Relaxed structures from a DFT study of Au on Ti's site in TiO2 (P42/mnm)

They can include metastable forms and reference structures, such as a clean host or a free molecule. Learned potentials proposed many of the starting structures, and made any amorphous part.

A periodic cell (AuO52Ti25, charge +1), relaxed in HSE06:
78
Lattice="9.1927 0 -2.9531 0 4.5963 -8.8593 4.5963 9.1927 0" pbc="T T T"
Au 9.197 4.603 -11.805
O 8.298 5.5 -10.289
Ti 6.878 6.931 -10.34
O 10.097 8.311 -10.327
O 8.311 10.089 -10.33
Ti 11.475 11.498 -10.271
O 10.084 12.899 -10.324
Ti 4.618 4.63 -8.855
O 1.399 5.993 -8.856
O 3.177 7.771 -8.858
O 7.797 7.791 -8.852
Ti 4.569 9.194 -8.872
O 6.002 10.601 -8.856
O 7.785 12.388 -8.854
Ti 9.197 4.607 -8.768
O 6.007 6.005 -8.849
O 10.604 6.01 -8.847
Ti 9.187 9.158 -8.834
O 10.603 10.606 -8.846
O 12.384 12.387 -8.838
O 5.49 3.706 -7.373
O 3.713 5.496 -7.373
O 8.303 5.497 -7.365
Ti 6.887 6.902 -7.361
O 5.491 8.303 -7.382
O 10.091 8.305 -7.374
O 3.702 10.084 -7.377
O 8.306 10.087 -7.377
O 12.899 10.088 -7.383
Ti 6.925 11.479 -7.405
Ti 11.482 11.5 -7.356
O 0.9 3.698 -7.338
Ti 2.325 6.903 -7.341
O 3.195 3.196 -5.906
O 7.796 3.195 -5.894
Ti 4.589 4.587 -5.908
Ti 9.176 4.576 -5.853
O 6.008 6.005 -5.898
O 10.604 6.011 -5.893
O 3.194 7.787 -5.904
O 7.79 7.793 -5.899
Ti 4.617 9.219 -5.946
Ti 9.208 9.21 -5.886
O 6.003 10.604 -5.903
O 10.602 10.602 -5.892
Ti 11.479 6.9 -4.459
O 12.898 10.1 -4.46
Ti 2.311 2.296 -4.438
Ti 6.876 2.321 -4.387
O 0.9 3.709 -4.414
O 5.493 3.711 -4.42
O 10.097 3.715 -4.421
O 3.707 5.493 -4.424
O 8.308 5.494 -4.415
Ti 2.302 6.897 -4.419
Ti 6.91 6.894 -4.435
O 5.495 8.302 -4.432
O 10.086 8.301 -4.423
O 8.308 10.091 -4.423
O 1.414 1.41 -2.959
O 3.196 3.193 -2.951
Ti 4.61 4.637 -2.961
Ti 4.607 9.197 -3.03
O 6.013 1.411 -2.942
O 7.794 3.195 -2.94
Ti 9.243 4.618 -2.923
O 6.002 6.008 -2.945
O 10.62 6.026 -2.939
O 3.194 7.788 -2.949
O 7.791 7.793 -2.947
O 12.401 7.805 -2.942
Ti 9.182 9.173 -2.942
O 3.715 0.899 -1.473
Ti 2.325 2.307 -1.518
O 5.487 3.71 -1.467
O 3.702 5.487 -1.47
Ti 6.926 6.87 -1.457
O 5.5 8.298 -1.507

A periodic cell (AuO52Ti25, net moment 1 μB), relaxed in HSE06:
78
Lattice="9.1927 0 -2.9531 0 4.5963 -8.8593 4.5963 9.1927 0" pbc="T T T"
O 8.283 5.502 -10.281
Ti 6.869 6.914 -10.345
O 10.09 8.301 -10.325
O 8.293 10.073 -10.331
Ti 11.463 11.468 -10.326
O 10.071 12.885 -10.327
Au 0.003 4.596 -8.857
Ti 4.615 4.61 -8.862
O 5.997 6.004 -8.857
O 10.61 6.008 -8.862
O 1.507 6.092 -8.86
O 3.23 7.825 -8.862
O 7.789 7.783 -8.856
Ti 4.597 9.198 -8.863
O 6.003 10.615 -8.859
O 7.785 12.393 -8.859
O 12.369 12.373 -8.858
Ti 9.198 4.598 -8.823
Ti 9.203 9.17 -8.85
O 10.581 10.58 -8.837
O 5.49 3.704 -7.384
O 3.72 5.5 -7.376
O 8.295 5.486 -7.378
Ti 2.327 6.913 -7.371
Ti 6.907 6.9 -7.379
O 5.502 8.311 -7.384
O 10.082 8.293 -7.378
O 3.704 10.083 -7.375
O 8.294 10.079 -7.38
O 12.904 10.091 -7.386
Ti 6.932 11.474 -7.386
Ti 11.499 11.494 -7.385
O 0.906 3.685 -7.326
O 3.202 3.196 -5.907
O 7.784 3.187 -5.909
Ti 4.594 4.594 -5.918
Ti 9.186 4.588 -5.885
O 6.004 6.003 -5.904
O 10.584 5.986 -5.925
O 3.209 7.803 -5.887
O 7.789 7.784 -5.907
Ti 4.607 9.202 -5.927
Ti 9.204 9.196 -5.894
O 6.009 10.601 -5.902
O 10.591 10.592 -5.904
O 12.887 10.103 -4.485
Ti 2.297 2.294 -4.428
Ti 6.863 2.315 -4.426
O 0.889 3.698 -4.426
O 5.499 3.709 -4.431
O 10.089 3.705 -4.437
O 3.711 5.496 -4.434
O 8.291 5.477 -4.427
Ti 2.303 6.895 -4.428
Ti 6.888 6.889 -4.434
Ti 11.466 6.873 -4.44
O 5.499 8.302 -4.433
O 10.073 8.288 -4.436
O 8.303 10.085 -4.427
O 1.424 1.416 -2.953
O 6.008 1.396 -2.953
O 3.212 3.208 -2.974
O 7.79 3.173 -2.953
Ti 4.59 4.618 -2.961
O 6.004 6.006 -2.955
O 10.563 5.963 -2.95
O 12.286 7.696 -2.952
O 7.796 7.784 -2.955
Ti 4.6 9.192 -2.989
Ti 9.197 4.587 -2.948
O 3.183 7.78 -2.949
Ti 9.176 9.177 -2.949
O 3.722 0.904 -1.485
Ti 2.33 2.321 -1.485
O 5.5 3.715 -1.48
O 3.704 5.487 -1.486
Ti 6.923 6.87 -1.467
O 5.509 8.286 -1.532

A periodic cell (AuO52Ti25, charge -1), relaxed in HSE06:
78
Lattice="9.1927 0 -2.9531 0 4.5963 -8.8593 4.5963 9.1927 0" pbc="T T T"
Ti 6.896 6.889 -10.355
O 8.299 5.49 -10.268
O 10.079 8.304 -10.336
O 8.28 10.084 -10.335
Ti 11.49 11.477 -10.319
O 10.067 12.894 -10.327
Ti 4.605 4.638 -8.863
O 1.406 6.009 -8.858
O 5.993 6.003 -8.86
O 10.592 6.01 -8.853
O 3.179 7.786 -8.859
O 7.79 7.779 -8.866
Ti 4.581 9.156 -8.859
Ti 9.179 9.174 -8.86
O 5.979 10.621 -8.851
O 10.571 10.603 -8.875
O 7.75 12.397 -8.852
O 12.355 12.397 -8.866
Ti 9.234 4.541 -8.842
O 12.875 10.108 -7.463
O 5.461 3.723 -7.413
O 3.681 5.488 -7.372
O 8.308 5.52 -7.359
Ti 2.287 6.904 -7.352
Ti 6.937 6.868 -7.369
Ti 11.477 6.902 -7.382
O 5.483 8.295 -7.411
O 10.087 8.301 -7.38
O 8.289 10.044 -7.394
O 3.706 10.095 -7.386
Ti 6.911 11.471 -7.388
Ti 11.467 11.502 -7.39
O 1.059 3.523 -6.962
O 7.704 3.298 -5.971
O 10.478 10.665 -5.965
Ti 4.571 4.567 -5.912
Ti 9.141 4.584 -5.892
O 6 5.999 -5.91
O 10.586 6.01 -5.9
O 3.182 7.783 -5.911
O 7.769 7.793 -5.9
Ti 4.639 9.199 -5.919
Ti 9.195 9.231 -5.9
O 3.29 3.129 -5.846
O 6.067 10.493 -5.84
O 12.707 10.267 -4.848
Ti 11.48 6.887 -4.458
O 5.461 8.273 -4.451
Ti 2.305 2.291 -4.423
Ti 6.857 2.321 -4.426
O 5.479 3.749 -4.417
O 10.062 3.699 -4.425
O 3.683 5.491 -4.43
O 8.284 5.5 -4.398
Ti 6.84 6.917 -4.441
O 10.088 8.306 -4.438
O 8.309 10.07 -4.398
O 0.895 3.685 -4.347
Au 9.183 0.002 -2.952
O 6.018 1.397 -2.958
O 7.789 3.173 -2.959
Ti 4.587 4.623 -2.957
Ti 9.182 4.631 -2.954
O 10.59 6.008 -2.951
O 3.177 7.783 -2.958
O 7.777 7.79 -2.95
O 12.362 7.784 -2.952
Ti 4.532 9.254 -2.975
O 1.413 1.396 -2.944
O 3.198 3.189 -2.934
O 5.978 6.014 -2.944
Ti 9.169 9.15 -2.947
O 3.701 0.9 -1.483
Ti 2.286 2.304 -1.495
O 5.489 3.708 -1.475
O 3.69 5.489 -1.474
Ti 6.865 6.91 -1.454
O 5.471 8.304 -1.543

A periodic cell (AuO52Ti25, charge -3), relaxed in HSE06:
78
Lattice="9.1927 0 -2.9531 0 4.5963 -8.8593 4.5963 9.1927 0" pbc="T T T"
Ti 11.488 11.471 -10.35
Ti 6.901 6.878 -10.341
O 10.083 8.281 -10.308
O 8.307 10.057 -10.336
O 10.089 12.906 -10.302
O 8.166 5.625 -10.004
Ti 9.207 4.601 -8.877
O 1.545 6.112 -8.852
Ti 9.188 9.178 -8.85
O 7.779 12.404 -8.85
O 12.366 12.386 -8.856
Au 0.005 4.602 -8.847
Ti 4.617 4.654 -8.849
O 10.614 6.015 -8.844
O 5.914 6.061 -8.803
O 3.246 7.864 -8.847
O 7.748 7.862 -8.805
Ti 4.633 9.188 -8.844
O 6.006 10.637 -8.848
O 10.569 10.591 -8.838
O 5.48 3.726 -7.4
O 3.691 5.489 -7.35
Ti 2.311 6.919 -7.387
Ti 6.944 6.898 -7.364
Ti 11.493 6.897 -7.374
O 5.497 8.33 -7.377
O 10.092 8.294 -7.369
O 3.716 10.115 -7.366
O 8.31 10.071 -7.365
O 12.897 10.111 -7.426
Ti 6.909 11.509 -7.374
Ti 11.502 11.494 -7.4
O 8.302 5.517 -7.334
O 1.034 3.576 -7.049
O 7.734 3.264 -5.953
Ti 4.592 4.561 -5.897
Ti 9.182 4.584 -5.907
O 6.008 6.006 -5.901
O 10.588 5.99 -5.919
O 3.212 7.808 -5.877
O 7.791 7.793 -5.896
Ti 4.61 9.207 -5.891
Ti 9.206 9.234 -5.898
O 10.521 10.646 -5.945
O 3.28 3.153 -5.85
O 6.066 10.535 -5.84
O 12.767 10.22 -4.744
O 5.497 8.282 -4.461
Ti 2.29 2.298 -4.407
Ti 6.896 2.288 -4.431
O 0.903 3.688 -4.369
O 5.49 3.73 -4.429
O 10.084 3.684 -4.43
O 3.708 5.504 -4.427
O 8.301 5.47 -4.419
Ti 6.855 6.897 -4.435
Ti 11.491 6.88 -4.414
O 10.108 8.31 -4.445
O 8.32 10.073 -4.395
O 3.232 3.209 -2.956
Ti 9.166 4.615 -2.952
O 6.053 5.94 -2.99
O 7.884 7.739 -2.991
O 3.185 7.783 -2.952
O 1.433 1.413 -2.939
O 6.021 1.396 -2.945
O 7.794 3.162 -2.948
Ti 4.604 4.613 -2.947
O 10.553 5.935 -2.949
O 12.254 7.687 -2.946
Ti 9.181 9.148 -2.948
Ti 4.592 9.199 -2.924
O 5.631 8.178 -1.788
O 3.712 0.893 -1.493
O 5.494 3.742 -1.459
O 3.717 5.519 -1.487
Ti 6.893 6.925 -1.464
Ti 2.309 2.333 -1.45

A periodic cell (AuO52Ti25, charge -2, net moment 1 μB), relaxed in HSE06:
78
Lattice="9.1927 0 -2.9531 0 4.5963 -8.8593 4.5963 9.1927 0" pbc="T T T"
Ti 6.926 6.869 -10.346
O 10.088 8.294 -10.321
O 8.299 10.07 -10.33
Ti 11.493 11.479 -10.334
O 10.086 12.898 -10.313
O 8.247 5.553 -10.147
Au 0.006 4.602 -8.851
Ti 4.618 4.644 -8.85
Ti 4.617 9.181 -8.854
Ti 9.185 9.191 -8.851
O 10.573 10.595 -8.854
O 12.368 12.392 -8.864
Ti 9.221 4.576 -8.845
O 5.971 6.029 -8.83
O 10.613 6.016 -8.849
O 1.497 6.079 -8.849
O 3.229 7.83 -8.849
O 7.78 7.812 -8.834
O 5.999 10.632 -8.844
O 7.771 12.405 -8.847
O 5.478 3.726 -7.405
O 3.696 5.493 -7.361
Ti 2.31 6.918 -7.364
Ti 6.935 6.895 -7.365
O 5.504 8.313 -7.389
O 10.096 8.299 -7.37
O 3.721 10.105 -7.373
O 8.307 10.056 -7.375
O 12.894 10.111 -7.443
Ti 6.915 11.498 -7.363
Ti 11.489 11.495 -7.392
O 8.312 5.52 -7.347
O 1.062 3.547 -6.983
O 7.726 3.283 -5.963
O 10.505 10.656 -5.955
Ti 4.594 4.573 -5.898
Ti 9.165 4.59 -5.895
O 6.009 6.002 -5.902
O 10.592 5.999 -5.907
O 3.208 7.8 -5.887
O 7.791 7.797 -5.894
Ti 4.633 9.206 -5.902
Ti 9.206 9.222 -5.897
O 3.295 3.142 -5.841
O 6.075 10.516 -5.832
O 12.739 10.252 -4.812
Ti 2.31 2.299 -4.405
Ti 6.886 2.3 -4.433
O 0.906 3.687 -4.353
O 5.493 3.743 -4.42
O 10.079 3.693 -4.423
O 3.705 5.499 -4.425
O 8.296 5.486 -4.406
Ti 2.304 6.9 -4.421
Ti 6.865 6.902 -4.43
Ti 11.489 6.879 -4.434
O 5.488 8.279 -4.448
O 10.104 8.306 -4.435
O 8.322 10.073 -4.391
O 7.801 3.167 -2.952
O 6.021 5.987 -2.962
O 7.83 7.77 -2.965
Ti 4.58 9.222 -2.952
O 1.433 1.407 -2.932
O 6.029 1.394 -2.949
O 3.228 3.204 -2.941
Ti 4.614 4.607 -2.946
Ti 9.185 4.618 -2.942
O 10.572 5.969 -2.948
O 12.304 7.72 -2.947
O 3.189 7.783 -2.947
Ti 9.183 9.156 -2.945
O 5.554 8.246 -1.648
O 3.715 0.901 -1.483
Ti 2.309 2.322 -1.463
O 5.502 3.729 -1.465
O 3.713 5.505 -1.475
Ti 6.876 6.931 -1.45

A periodic cell (AuO52Ti25, charge -1, net moment 2 μB), relaxed in HSE06:
78
Lattice="9.1927 0 -2.9531 0 4.5963 -8.8593 4.5963 9.1927 0" pbc="T T T"
Ti 6.883 6.898 -10.339
O 10.074 8.295 -10.324
O 8.291 10.07 -10.338
Ti 11.473 11.474 -10.327
O 10.068 12.897 -10.322
O 8.218 5.559 -10.153
Ti 4.608 4.635 -8.859
O 10.597 6.011 -8.857
O 1.474 6.072 -8.859
O 3.209 7.819 -8.858
Ti 4.585 9.175 -8.862
Ti 9.18 9.181 -8.855
O 5.99 10.623 -8.857
O 10.566 10.59 -8.851
O 7.762 12.395 -8.858
O 12.356 12.38 -8.861
Ti 9.183 4.594 -8.843
O 5.952 6.027 -8.836
O 7.759 7.816 -8.838
O 5.471 3.712 -7.395
O 3.69 5.492 -7.369
O 8.284 5.503 -7.357
Ti 2.301 6.912 -7.365
Ti 6.912 6.898 -7.37
Ti 11.478 6.9 -7.382
O 5.482 8.317 -7.386
O 10.074 8.296 -7.38
O 3.695 10.095 -7.378
O 8.289 10.079 -7.377
O 12.884 10.097 -7.41
Ti 6.899 11.495 -7.395
Ti 11.482 11.49 -7.383
O 0.949 3.635 -7.199
O 3.22 3.179 -5.883
O 7.752 3.22 -5.933
Ti 4.579 4.577 -5.91
Ti 9.168 4.578 -5.896
O 5.992 6.002 -5.906
O 10.578 5.993 -5.917
O 3.191 7.799 -5.894
O 7.777 7.791 -5.904
Ti 4.607 9.21 -5.915
Ti 9.189 9.218 -5.901
O 6.017 10.573 -5.877
O 10.549 10.615 -5.927
O 12.819 10.158 -4.611
O 5.484 8.29 -4.453
Ti 2.289 2.302 -4.429
Ti 6.869 2.299 -4.417
O 0.885 3.695 -4.4
O 5.48 3.713 -4.433
O 10.074 3.698 -4.432
O 3.695 5.496 -4.431
O 8.286 5.476 -4.424
Ti 6.861 6.891 -4.441
Ti 11.468 6.88 -4.446
O 10.078 8.301 -4.441
O 8.298 10.081 -4.417
Au 9.182 0.002 -2.952
O 6.006 1.398 -2.952
O 3.203 3.203 -2.96
O 7.779 3.171 -2.953
Ti 4.586 4.614 -2.96
Ti 9.183 4.615 -2.951
O 6.01 5.977 -2.973
O 10.561 5.973 -2.953
O 12.295 7.721 -2.952
O 3.172 7.781 -2.955
O 7.817 7.766 -2.974
Ti 4.584 9.2 -2.969
Ti 9.164 9.153 -2.952
O 1.413 1.413 -2.95
O 5.55 8.234 -1.656
O 3.701 0.896 -1.489
Ti 2.301 2.311 -1.486
O 5.478 3.723 -1.472
O 3.695 5.498 -1.487
Ti 6.883 6.896 -1.473

A periodic cell (AuO52Ti25, charge +1), relaxed in DD-RSH-CAM:
78
Lattice="9.1927 0 -2.9531 0 4.5963 -8.8593 4.5963 9.1927 0" pbc="T T T"
Au 9.196 4.603 -11.805
O 8.299 5.499 -10.288
Ti 6.874 6.934 -10.344
O 10.094 8.312 -10.328
O 8.316 10.086 -10.33
Ti 11.476 11.498 -10.274
O 10.084 12.904 -10.324
Ti 4.619 4.629 -8.854
O 1.399 5.992 -8.855
O 6.008 6.01 -8.851
O 3.173 7.767 -8.857
O 7.792 7.789 -8.854
Ti 4.571 9.195 -8.869
O 6.008 10.599 -8.856
O 7.787 12.383 -8.854
Ti 9.197 4.605 -8.778
O 10.606 6.011 -8.845
Ti 9.188 9.158 -8.836
O 10.609 10.61 -8.847
O 12.381 12.385 -8.838
O 5.489 3.711 -7.371
O 3.714 5.493 -7.373
O 8.307 5.491 -7.368
Ti 6.888 6.902 -7.363
O 5.487 8.305 -7.381
O 10.089 8.307 -7.376
O 3.707 10.083 -7.375
O 8.31 10.083 -7.378
O 12.904 10.085 -7.381
Ti 6.929 11.474 -7.408
Ti 11.484 11.501 -7.355
O 0.9 3.7 -7.338
Ti 2.323 6.902 -7.34
O 3.194 3.19 -5.908
O 7.79 3.193 -5.89
Ti 4.588 4.589 -5.907
Ti 9.176 4.576 -5.857
O 6.012 6.009 -5.899
O 10.608 6.014 -5.893
O 3.191 7.784 -5.905
O 7.787 7.788 -5.898
Ti 4.618 9.219 -5.942
Ti 9.209 9.208 -5.888
O 6.009 10.605 -5.906
O 10.604 10.607 -5.89
Ti 11.48 6.901 -4.459
O 12.899 10.099 -4.46
Ti 2.31 2.296 -4.439
Ti 6.872 2.325 -4.384
O 0.895 3.712 -4.416
O 5.488 3.715 -4.419
O 10.092 3.717 -4.422
O 3.709 5.491 -4.422
O 8.312 5.493 -4.416
Ti 2.302 6.897 -4.419
Ti 6.909 6.894 -4.433
O 5.491 8.307 -4.429
O 10.085 8.305 -4.423
O 8.31 10.086 -4.425
O 1.417 1.413 -2.959
Ti 4.609 4.637 -2.959
O 3.192 7.786 -2.951
Ti 4.607 9.198 -3.021
O 6.01 1.416 -2.942
O 3.19 3.189 -2.95
O 7.788 3.196 -2.94
Ti 9.24 4.616 -2.925
O 6.007 6.01 -2.943
O 10.624 6.029 -2.94
O 7.79 7.787 -2.944
O 12.4 7.805 -2.943
Ti 9.181 9.173 -2.943
O 3.716 0.894 -1.473
Ti 2.323 2.306 -1.516
O 5.482 3.713 -1.467
O 3.706 5.486 -1.469
Ti 6.93 6.867 -1.454
O 5.499 8.3 -1.508

A periodic cell (AuO52Ti25, net moment 1 μB), relaxed in DD-RSH-CAM:
78
Lattice="9.1927 0 -2.9531 0 4.5963 -8.8593 4.5963 9.1927 0" pbc="T T T"
O 8.284 5.502 -10.279
Ti 6.867 6.916 -10.345
O 10.086 8.305 -10.325
O 8.297 10.07 -10.332
Ti 11.46 11.464 -10.326
O 10.068 12.888 -10.327
Au 0.004 4.596 -8.857
Ti 4.614 4.61 -8.861
O 5.999 6.007 -8.858
O 10.614 6.012 -8.863
O 1.519 6.106 -8.86
O 3.232 7.826 -8.862
O 7.785 7.78 -8.856
Ti 4.597 9.199 -8.86
Ti 9.202 9.17 -8.85
O 6.01 10.615 -8.86
O 7.785 12.386 -8.858
O 12.366 12.368 -8.859
Ti 9.198 4.598 -8.829
O 10.584 10.581 -8.837
O 5.488 3.708 -7.384
O 3.724 5.498 -7.375
O 8.299 5.483 -7.38
Ti 2.33 6.917 -7.371
Ti 6.906 6.899 -7.38
O 5.499 8.313 -7.383
O 10.079 8.296 -7.378
O 3.707 10.08 -7.373
O 8.299 10.077 -7.38
O 12.908 10.088 -7.385
Ti 6.933 11.471 -7.387
Ti 11.498 11.493 -7.384
O 0.906 3.686 -7.324
O 3.2 3.192 -5.909
O 7.779 3.184 -5.909
Ti 4.594 4.594 -5.917
Ti 9.185 4.589 -5.887
O 6.007 6.007 -5.904
O 10.587 5.988 -5.925
O 3.206 7.8 -5.886
O 7.786 7.781 -5.907
Ti 4.608 9.202 -5.924
Ti 9.203 9.196 -5.894
O 6.014 10.604 -5.903
O 10.593 10.596 -5.903
O 12.888 10.101 -4.487
Ti 2.298 2.295 -4.429
Ti 6.862 2.317 -4.425
O 0.885 3.701 -4.427
O 5.495 3.712 -4.432
O 10.087 3.708 -4.439
O 3.714 5.493 -4.433
O 8.294 5.475 -4.429
Ti 2.303 6.895 -4.428
Ti 6.889 6.89 -4.434
Ti 11.463 6.87 -4.439
O 5.495 8.305 -4.432
O 10.07 8.291 -4.436
O 8.305 10.081 -4.427
O 1.427 1.42 -2.953
O 6.008 1.402 -2.953
O 3.209 3.207 -2.975
O 7.784 3.173 -2.952
Ti 4.591 4.617 -2.96
Ti 9.197 4.586 -2.951
O 6.009 6.008 -2.954
O 12.275 7.683 -2.952
O 7.794 7.782 -2.953
Ti 4.6 9.191 -2.983
O 10.562 5.962 -2.95
O 3.179 7.776 -2.948
Ti 9.177 9.177 -2.95
O 3.725 0.9 -1.485
Ti 2.333 2.324 -1.485
O 5.496 3.718 -1.479
O 3.707 5.484 -1.486
Ti 6.925 6.868 -1.467
O 5.508 8.287 -1.534

A periodic cell (AuO52Ti25, charge -1), relaxed in DD-RSH-CAM:
78
Lattice="9.1927 0 -2.9531 0 4.5963 -8.8593 4.5963 9.1927 0" pbc="T T T"
Ti 6.896 6.888 -10.358
O 8.303 5.485 -10.262
O 10.075 8.305 -10.335
O 8.282 10.081 -10.336
Ti 11.489 11.477 -10.321
O 10.064 12.899 -10.329
Ti 4.605 4.634 -8.862
O 1.415 6.018 -8.857
O 5.996 6.004 -8.863
O 10.598 6.012 -8.852
O 3.179 7.786 -8.857
O 7.787 7.775 -8.867
Ti 4.582 9.16 -8.859
Ti 9.178 9.175 -8.861
O 5.983 10.623 -8.851
O 10.574 10.605 -8.876
O 7.749 12.393 -8.851
O 12.353 12.39 -8.867
Ti 9.236 4.539 -8.841
O 12.879 10.105 -7.463
O 5.458 3.726 -7.41
O 3.686 5.485 -7.371
O 8.308 5.514 -7.359
Ti 2.289 6.903 -7.353
Ti 6.935 6.868 -7.371
Ti 11.478 6.901 -7.383
O 5.48 8.3 -7.41
O 10.082 8.303 -7.382
O 8.293 10.045 -7.393
O 3.708 10.092 -7.386
Ti 6.907 11.474 -7.382
Ti 11.467 11.502 -7.393
O 1.057 3.525 -6.96
O 7.703 3.292 -5.971
O 10.484 10.665 -5.966
Ti 4.572 4.568 -5.908
Ti 9.141 4.585 -5.892
O 6.004 6.004 -5.909
O 10.589 6.013 -5.9
O 3.179 7.78 -5.91
O 7.766 7.788 -5.902
Ti 4.638 9.2 -5.918
Ti 9.194 9.229 -5.903
O 3.284 3.129 -5.845
O 6.067 10.5 -5.84
O 12.71 10.265 -4.849
Ti 11.478 6.888 -4.457
O 5.46 8.279 -4.453
Ti 2.305 2.291 -4.42
Ti 6.861 2.317 -4.432
O 5.476 3.749 -4.417
O 10.059 3.702 -4.426
O 3.688 5.488 -4.428
O 8.286 5.495 -4.399
Ti 6.843 6.918 -4.44
O 10.083 8.309 -4.438
O 8.311 10.068 -4.401
O 0.891 3.688 -4.345
Au 9.183 0.001 -2.952
O 6.019 1.4 -2.959
O 7.785 3.171 -2.96
Ti 4.589 4.622 -2.956
Ti 9.182 4.627 -2.954
O 10.59 6.008 -2.953
O 3.171 7.781 -2.959
O 12.354 7.775 -2.953
Ti 4.53 9.255 -2.975
O 1.415 1.403 -2.943
O 3.195 3.188 -2.934
O 5.982 6.018 -2.944
O 7.773 7.788 -2.948
Ti 9.168 9.155 -2.948
O 3.703 0.896 -1.481
Ti 2.287 2.305 -1.492
O 5.487 3.71 -1.474
O 3.693 5.488 -1.475
Ti 6.865 6.91 -1.452
O 5.467 8.309 -1.549

A periodic cell (AuO52Ti25, charge -3), relaxed in DD-RSH-CAM:
78
Lattice="9.1927 0 -2.9531 0 4.5963 -8.8593 4.5963 9.1927 0" pbc="T T T"
Ti 6.907 6.872 -10.335
O 10.081 8.288 -10.304
O 8.307 10.054 -10.333
Ti 11.482 11.464 -10.344
O 10.078 12.905 -10.304
O 8.163 5.627 -9.99
Ti 9.204 4.603 -8.878
O 1.575 6.144 -8.85
O 12.358 12.379 -8.856
Au 0.005 4.602 -8.848
Ti 4.615 4.652 -8.847
O 10.618 6.021 -8.843
O 5.919 6.06 -8.803
O 3.252 7.868 -8.847
O 7.746 7.857 -8.802
Ti 4.632 9.192 -8.846
Ti 9.181 9.182 -8.847
O 6.01 10.64 -8.848
O 10.566 10.587 -8.835
O 7.775 12.401 -8.85
O 5.476 3.727 -7.398
Ti 2.316 6.925 -7.378
Ti 6.938 6.898 -7.363
O 5.496 8.337 -7.376
O 10.086 8.297 -7.368
O 3.718 10.108 -7.365
O 8.308 10.072 -7.364
O 12.901 10.108 -7.427
Ti 6.9 11.518 -7.368
Ti 11.502 11.493 -7.403
O 3.7 5.489 -7.35
O 8.301 5.515 -7.331
O 1.034 3.575 -7.033
O 7.732 3.258 -5.955
Ti 4.593 4.561 -5.895
Ti 9.179 4.585 -5.909
O 6.012 6.009 -5.899
O 10.587 5.989 -5.924
O 3.213 7.811 -5.872
O 7.788 7.79 -5.897
Ti 4.615 9.207 -5.889
Ti 9.205 9.235 -5.9
O 10.523 10.645 -5.945
O 3.277 3.154 -5.85
O 6.068 10.541 -5.838
O 12.766 10.222 -4.762
O 5.498 8.284 -4.465
Ti 2.291 2.302 -4.402
Ti 6.904 2.28 -4.436
O 0.898 3.69 -4.368
O 5.491 3.728 -4.431
O 10.082 3.691 -4.431
O 3.713 5.501 -4.427
O 8.303 5.463 -4.419
Ti 2.301 6.897 -4.422
Ti 6.861 6.897 -4.435
Ti 11.485 6.874 -4.422
O 10.099 8.309 -4.446
O 8.323 10.071 -4.397
O 3.234 3.213 -2.959
Ti 4.612 4.61 -2.95
O 6.054 5.944 -2.993
O 7.88 7.739 -2.991
O 3.18 7.777 -2.953
O 1.441 1.42 -2.94
O 6.024 1.398 -2.946
O 7.79 3.159 -2.948
Ti 9.167 4.611 -2.948
O 10.547 5.931 -2.949
O 12.225 7.656 -2.946
Ti 9.183 9.149 -2.949
Ti 4.595 9.196 -2.923
O 5.634 8.174 -1.804
O 3.722 0.894 -1.492
Ti 2.315 2.339 -1.456
O 5.494 3.745 -1.462
O 3.719 5.511 -1.49
Ti 6.888 6.929 -1.469

A periodic cell (AuO52Ti25, charge -2, net moment 1 μB), relaxed in DD-RSH-CAM:
78
Lattice="9.1927 0 -2.9531 0 4.5963 -8.8593 4.5963 9.1927 0" pbc="T T T"
Ti 6.926 6.87 -10.338
O 10.088 8.299 -10.318
O 8.304 10.065 -10.328
Ti 11.495 11.478 -10.334
O 10.078 12.9 -10.312
O 8.249 5.55 -10.142
Au 0.006 4.601 -8.85
Ti 4.614 9.185 -8.855
O 12.361 12.386 -8.859
Ti 4.615 4.641 -8.85
Ti 9.222 4.577 -8.846
O 5.969 6.03 -8.831
O 10.617 6.019 -8.847
O 1.507 6.088 -8.85
O 3.228 7.83 -8.849
O 7.777 7.812 -8.834
Ti 9.188 9.19 -8.85
O 6.004 10.639 -8.846
O 10.579 10.599 -8.85
O 7.765 12.398 -8.849
O 5.474 3.728 -7.402
O 3.703 5.491 -7.361
Ti 2.31 6.917 -7.365
Ti 6.934 6.896 -7.37
O 5.5 8.318 -7.39
O 10.093 8.301 -7.369
O 3.722 10.099 -7.371
O 8.309 10.053 -7.376
O 12.899 10.106 -7.441
Ti 6.912 11.5 -7.358
Ti 11.492 11.496 -7.387
O 8.315 5.515 -7.347
O 1.051 3.555 -6.996
O 7.722 3.282 -5.959
O 10.507 10.657 -5.952
Ti 4.594 4.575 -5.895
Ti 9.166 4.59 -5.895
O 6.016 6.01 -5.902
O 10.595 6.003 -5.907
O 3.206 7.796 -5.888
O 7.784 7.788 -5.894
Ti 4.632 9.206 -5.901
Ti 9.207 9.221 -5.901
O 3.293 3.142 -5.844
O 6.078 10.516 -5.836
O 12.749 10.243 -4.799
Ti 2.307 2.299 -4.409
Ti 6.889 2.298 -4.438
O 0.902 3.693 -4.355
O 5.492 3.746 -4.42
O 10.078 3.699 -4.424
O 3.707 5.498 -4.427
O 8.3 5.481 -4.405
Ti 2.304 6.899 -4.422
Ti 6.866 6.902 -4.425
Ti 11.489 6.881 -4.432
O 5.486 8.284 -4.448
O 10.097 8.308 -4.435
O 8.327 10.071 -4.393
O 6.024 5.987 -2.962
O 7.831 7.769 -2.964
O 1.439 1.412 -2.937
O 6.035 1.401 -2.947
O 3.221 3.2 -2.945
O 7.796 3.159 -2.95
Ti 4.611 4.609 -2.947
Ti 9.188 4.614 -2.942
O 10.572 5.968 -2.947
O 12.294 7.711 -2.946
O 3.184 7.78 -2.949
Ti 4.579 9.221 -2.95
Ti 9.187 9.159 -2.945
O 5.552 8.249 -1.654
O 3.722 0.899 -1.483
Ti 2.307 2.323 -1.462
O 5.497 3.734 -1.468
O 3.713 5.5 -1.478
Ti 6.876 6.93 -1.458
